Tetragonal V3CrMoAl from first principles

This crystal was modelled from V3W2Al (P4/mmm) by replacing W by Ta, then replacing Ta by Cr, then replacing 50% of the Cr by Mo in an ordered pattern.

Method
We optimised the atoms and lattice with plane-wave r2SCAN in our DFT code, keeping the symmetry. For comparison we relaxed it with the hybrid HSE06 (our DFT code), PBEsol (our DFT code) and the machine-learned potential SevenNet-l3i5.

Computing times, on virtual CPUs of a shared AMD EPYC server
Method | k-points | One run
r2SCAN (our DFT code) | 7×7×7 | 77 s on 1 CPU
r2SCAN (VASP) | 7×7×7 | not given
PBEsol (our DFT code) | 7×7×7 | 42 s on 1 CPU
r2SCAN-L (VASP) | 7×7×7 | not given
r2SCAN (our DFT code, second run) | 7×7×7 | 56 s on 1 CPU
HSE06 (our DFT code) | 7×7×7 | 72 s on 8 CPUs
SevenNet-l3i5 | n/a | under 1 s on 1 CPU
One run is the wall time to compute the 12-atom cell from scratch, at fixed geometry with those k-points, plus any analysis of its bands, orbitals and charges, which differs between methods.

The properties listed below are for a state with no moment on Cr. HSE06 tends to make a metal's bands too wide and its moments too large, so a GGA is often nearer to measurement. The density of states is a broadened average over interpolated bands, and can be 20% or more from the value at the Fermi level itself.

Structure
The crystal is tetragonal, I4/mmm (No. 139), with a = 4.307 Å, c = 17.616 Å. Its sites are Al 2b (0, 0, 1/2), 2a (0, 0, 0); V 4d (0, 1/2, 1/4), 8g (0, 1/2, 0.0898); Cr 4e (0, 0, 0.3374); Mo 4e (0, 0, 0.1660).

Properties
Property | Method and value
Formation energy (eV/atom) | r2SCAN gives −0.105, HSE06 gives 0.002, PBEsol gives −0.122, SevenNet-l3i5 gives −0.137
Volume per atom (Å³) | r2SCAN gives 13.62, HSE06 gives 13.43, PBEsol gives 13.38, SevenNet-l3i5 gives 13.91
Bulk modulus (GPa) | PBEsol gives 197, SevenNet-l3i5 gives 209
Density of states within 0.4 eV of E_F (states/eV per atom) | r2SCAN gives 0.79, HSE06 gives 0.49, PBEsol gives 0.87
Shear modulus (GPa) | PBEsol gives 76, SevenNet-l3i5 gives 53
Debye temperature from elasticity (K) | PBEsol gives 470, SevenNet-l3i5 gives 399

It has no band gap in r2SCAN, and the states at the Fermi level are mainly V d. It has none in HSE06 either.

Stability
At 0 K, PBEsol finds no imaginary vibration at the zone centre. Its r2SCAN energy of mixing from V3Cr2Al and V3Mo2Al in the P4/mmm structure is +16 meV/atom.